Relaxed structures: CuSn5O6

The amount of N in CuSn5O6 was varied, by putting it in place of one O atom (site 1 of 3) in cells of 24 and 12 atoms. In each cell the atoms and the lattice relaxed.

N substituting for O (site 1 of 3) in CuSn5O6 (P4mm), 8.33% N, relaxed in rev-vdW-DF2 (VASP):
24
Lattice="3.8377 -3.8274 0 3.8377 3.8274 0 -3.8377 0 13.7154" pbc="T T T"
O 1.919 0 0.25
N 5.757 0 0.247
O 3.838 -1.914 0.288
O 3.838 1.914 0.288
Cu -0.04 0 0.646
Cu 3.878 0 0.646
Sn 1.919 -1.909 3.208
Sn 1.919 1.909 3.208
O 3.838 -1.914 4.409
O 1.919 0 4.436
O 5.757 0 4.397
O 3.838 1.914 4.409
Sn -0.004 0 5.556
Sn 3.842 0 5.556
Sn 1.919 -1.904 8.075
Sn 1.919 1.904 8.075
O 0 -1.914 9.226
O -1.919 0 9.223
O 1.919 0 9.247
O 0 1.914 9.226
Sn -0.015 0 10.414
Sn 3.853 0 10.414
Sn 1.919 -1.899 12.857
Sn 1.919 1.899 12.857

N substituting for O (site 1 of 3) in CuSn5O6 (P4mm), 16.7% N, relaxed in rev-vdW-DF2 (VASP):
12
Lattice="-3.8206 0 0 0 -3.8492 0 0 0 13.614" pbc="T T T"
N -1.91 0 0.221
O 0 -1.925 0.356
Cu 0 0 0.639
Sn -1.91 -1.925 3.148
O -1.91 0 4.347
O 0 -1.925 4.356
Sn 0 0 5.494
Sn -1.91 -1.925 8.011
O 0 -1.925 9.169
O -1.91 0 9.169
Sn 0 0 10.349
Sn -1.91 -1.925 12.811
